Relaxed structures: SnGeO4

In SnGeO4, every Ge atom was replaced by Si or Hf. Each began in the structure of SnGeO4, and the atoms and the lattice relaxed within its symmetry.

SnGeO4 (P-421m), relaxed in LAK (VASP):
{"group": "P-42_1m", "cell": {"a": 4.614, "c": 6.129}, "sites": [["Ge", "2c", 0, 0.5, 0.1187], ["O", "4e", 0.1868, 0.6868, 0.3597], ["O", "4e", 0.1999, 0.6999, 0.8896], ["Sn", "2c", 0, 0.5, 0.6311]]}

SnHfO4 (P-421m), relaxed in LAK (VASP):
{"group": "P-42_1m", "cell": {"a": 4.812, "c": 6.456}, "sites": [["Hf", "2c", 0, 0.5, 0.1246], ["O", "4e", 0.1939, 0.6939, 0.8734], ["O", "4e", 0.1961, 0.6961, 0.375], ["Sn", "2c", 0, 0.5, 0.6235]]}

SnSiO4 (P-421m), held on the lattice of SnGeO4, relaxed in r2SCAN (VASP):
{"group": "P-42_1m", "cell": {"a": 4.588, "c": 6.1}, "sites": [["O", "4e", 0.1798, 0.6798, 0.3458], ["O", "4e", 0.1986, 0.6986, 0.9023], ["Si", "2c", 0, 0.5, 0.1129], ["Sn", "2c", 0, 0.5, 0.6349]]}

SnSiO4 (P-421m), held on the lattice of SnGeO4, relaxed in PBEsol (VASP):
{"group": "P-42_1m", "cell": {"a": 4.599, "c": 6.117}, "sites": [["O", "4e", 0.1795, 0.6795, 0.3457], ["O", "4e", 0.1987, 0.6987, 0.9023], ["Si", "2c", 0, 0.5, 0.1129], ["Sn", "2c", 0, 0.5, 0.6349]]}

SnSiO4 (P-421m), held on the lattice of SnGeO4, relaxed in LAK (VASP):
{"group": "P-42_1m", "cell": {"a": 4.614, "c": 6.129}, "sites": [["O", "4e", 0.1794, 0.6794, 0.346], ["O", "4e", 0.1964, 0.6964, 0.9023], ["Si", "2c", 0, 0.5, 0.1126], ["Sn", "2c", 0, 0.5, 0.6351]]}
